Relaxed structures: Nb8RuAl3C4

One point defect at a time was put into Nb8RuAl3C4: C vacancy (site 2 of 2); Nb vacancy (site 2 of 4); Ru interstitial. The perfect cell has 32 atoms. Its lattice was held, and the atoms relaxed.

A neutral C vacancy (site 2 of 2) in Nb8RuAl3C4 (Imm2), 32-atom cell, relaxed in r2SCAN:
31
Lattice="-3.1194 0 -5.3637 -3.1194 0 5.3637 1.5597 13.8007 2.6818" pbc="T T T"
Nb -3.125 2.222 -3.533
C -1.559 3.424 -2.659
Ru -3.14 0.056 -1.928
Nb -3.122 4.639 -1.78
Nb -3.119 9.131 -1.81
Nb -1.56 2.154 -0.876
Al -1.561 6.87 -0.915
Nb -1.56 11.57 -0.913
Nb -4.678 2.066 -0.835
C -3.127 3.392 0.004
C -3.12 10.389 -0.009
Nb -4.679 4.645 0.891
Nb -1.56 4.661 0.897
Nb -4.678 9.16 0.884
Nb -1.56 9.151 0.881
Al -4.681 0.013 1.107
Nb -3.113 2.221 1.831
Al -3.119 6.891 1.775
Al 0 6.892 1.775
Nb -3.119 11.691 1.756
Nb 0 11.683 1.755
C -4.678 10.403 2.655
C -1.56 10.4 2.655
Ru -3.102 0.052 3.432
Nb -3.117 4.64 3.585
Nb -3.12 9.131 3.553
Al 0.003 13.799 3.745
Nb -1.56 11.574 4.45
Al -1.559 6.897 4.453
C -3.112 3.392 5.368
C -3.119 10.384 5.353

A neutral C vacancy (site 2 of 2) in Nb8RuAl3C4 (Imm2), 32-atom cell, relaxed in PBEsol:
31
Lattice="-3.1 0 -5.3379 -3.1 0 5.3379 1.55 13.7008 2.6689" pbc="T T T"
Nb -3.11 2.202 -3.516
C -1.55 3.398 -2.648
Ru -3.119 0.051 -1.918
Nb -3.105 4.601 -1.771
Nb -3.099 9.076 -1.798
Nb -1.55 2.138 -0.878
Al -1.551 6.822 -0.91
Nb -1.55 11.489 -0.902
Nb -4.649 2.055 -0.835
C -3.107 3.367 0.005
C -3.101 10.314 -0.006
Nb -4.65 4.605 0.889
Nb -1.55 4.624 0.887
Nb -4.649 9.1 0.882
Nb -1.551 9.093 0.879
Al -4.651 0.012 1.085
Nb 0 11.593 1.749
Nb -3.09 2.203 1.822
Al -3.096 6.84 1.772
Al -0.003 6.842 1.772
Nb -3.1 11.6 1.752
C -4.649 10.33 2.645
C -1.551 10.327 2.645
Ru -3.084 0.047 3.416
Nb -3.101 9.076 3.539
Nb -3.095 4.602 3.568
Al 0.002 13.699 3.702
Al -1.55 6.847 4.433
Nb -1.55 11.493 4.434
C -3.093 3.366 5.343
C -3.099 10.309 5.329

A neutral Nb vacancy (site 2 of 4) in Nb8RuAl3C4 (Imm2), 32-atom cell, relaxed in r2SCAN:
31
Lattice="-3.1194 0 -5.3637 -3.1194 0 5.3637 1.5597 13.8007 2.6818" pbc="T T T"
Nb -3.119 2.237 -3.562
C -1.578 3.405 -2.688
C -1.563 10.41 -2.685
Ru -3.118 0.037 -1.906
Nb -3.119 4.705 -1.805
Nb -3.117 9.12 -1.798
Nb -4.651 2.138 -0.954
Nb -1.588 2.139 -0.954
Al -1.532 6.883 -0.894
Nb -1.561 11.594 -0.892
C -3.119 3.363 -0.065
C -3.114 10.397 0.003
C -0.006 10.399 0.006
Nb -4.653 4.598 0.871
Nb -1.586 4.598 0.872
Nb -4.678 9.161 0.896
Nb -1.561 9.165 0.897
Al -4.577 0.066 1.212
Al -1.663 0.066 1.21
Al 0.001 6.874 1.727
Al -3.12 6.882 1.756
Nb -3.134 11.718 1.785
Nb 0.013 11.716 1.785
C -1.541 3.404 2.676
C -1.557 10.406 2.677
Nb -3.119 4.598 3.536
Nb -3.122 9.136 3.564
Al -1.588 6.884 4.467
Nb -1.559 11.565 4.462
C -3.119 3.361 5.328
Ru -1.559 13.761 6.179

A neutral Nb vacancy (site 2 of 4) in Nb8RuAl3C4 (Imm2), 32-atom cell, relaxed in PBEsol:
31
Lattice="-3.1 0 -5.3379 -3.1 0 5.3379 1.55 13.7008 2.6689" pbc="T T T"
Nb -3.1 2.219 -3.544
C -1.553 10.335 -2.666
Ru -3.098 0.036 -1.901
Nb -3.1 4.658 -1.799
Nb -3.098 9.068 -1.783
Nb -4.627 2.121 -0.958
Nb -1.572 2.122 -0.958
Al -1.529 6.834 -0.891
Nb -1.551 11.518 -0.88
C -3.1 3.326 -0.058
C -3.094 10.323 0.01
C -0.006 10.325 0.012
Nb -4.625 4.561 0.862
Nb -1.575 4.561 0.862
Nb -4.65 9.103 0.896
Nb -1.551 9.104 0.897
Al -4.545 0.069 1.181
Al -1.656 0.07 1.179
Al 0.001 6.825 1.727
Al -3.101 6.834 1.751
Nb -3.113 11.621 1.783
Nb 0.012 11.62 1.783
C -4.657 3.372 2.653
C -1.542 3.372 2.653
C -1.548 10.332 2.669
Nb -3.1 4.567 3.519
Nb -3.103 9.079 3.554
Al -1.571 6.835 4.445
Nb -1.549 11.488 4.451
C -3.1 3.338 5.299
Ru -1.55 13.669 6.164

A neutral Ru interstitial in Nb8RuAl3C4 (Imm2), 32-atom cell, relaxed in r2SCAN:
33
Lattice="-3.1194 0 -5.3637 -3.1194 0 5.3637 1.5597 13.8007 2.6818" pbc="T T T"
Nb -3.058 2.341 -3.554
Ru -3.702 0.03 -2.24
Nb -3.034 4.738 -1.78
Nb -3.041 9.122 -1.79
Nb -1.472 2.236 -0.917
Al -1.466 6.932 -0.899
Nb -1.498 11.521 -0.872
Nb -4.601 2.211 -0.824
Al -2.909 0.03 0.036
C -3.026 3.495 0.001
C -3.039 10.362 0.036
Ru -0.572 0.03 0.443
Nb -4.589 4.726 0.887
Nb -1.481 4.739 0.892
Nb -4.597 9.144 0.897
Nb -1.474 9.124 0.902
Al -4.716 0.03 1.714
Nb -2.996 2.255 1.806
Al -3.042 6.929 1.783
Al 0.093 6.93 1.782
Nb 0.088 11.625 1.765
Nb -3.041 11.651 1.857
C -4.582 3.501 2.678
C -1.479 3.499 2.718
C -4.606 10.363 2.682
C -1.467 10.367 2.683
Ru -2.986 0.03 3.412
Nb -3.037 4.718 3.579
Nb -3.029 9.135 3.569
Al -1.482 6.933 4.465
Nb -1.436 11.606 4.488
C -3.046 3.499 5.363
C -3.022 10.36 5.36

A neutral Ru interstitial in Nb8RuAl3C4 (Imm2), 32-atom cell, relaxed in PBEsol:
33
Lattice="-3.1 0 -5.3379 -3.1 0 5.3379 1.55 13.7008 2.6689" pbc="T T T"
Nb -3.036 2.327 -3.539
Ru -3.706 0.03 -2.25
Nb -3.012 4.696 -1.771
Nb -3.021 9.064 -1.779
Nb -1.461 2.226 -0.915
Al -1.458 6.883 -0.892
Nb -1.486 11.434 -0.87
Nb -4.578 2.206 -0.83
Al -2.899 0.03 0.018
C -3.007 3.467 0
C -3.02 10.283 0.038
Ru -0.569 0.03 0.457
Nb -4.559 4.687 0.883
Nb -1.471 4.697 0.89
Nb -4.568 9.079 0.893
Nb -1.462 9.065 0.898
Al -4.676 0.03 1.72
Nb -2.971 2.244 1.795
Al -3.019 6.879 1.776
Al 0.092 6.878 1.777
Nb 0.089 11.535 1.754
Nb -3.028 11.555 1.839
C -4.549 3.476 2.664
C -1.47 3.478 2.707
C -4.577 10.285 2.667
C -1.457 10.294 2.669
Ru -2.976 0.03 3.429
Nb -3.018 4.682 3.562
Nb -3.009 9.074 3.552
Al -1.469 6.882 4.445
Nb -1.421 11.517 4.463
C -3.027 3.476 5.336
C -2.999 10.285 5.333
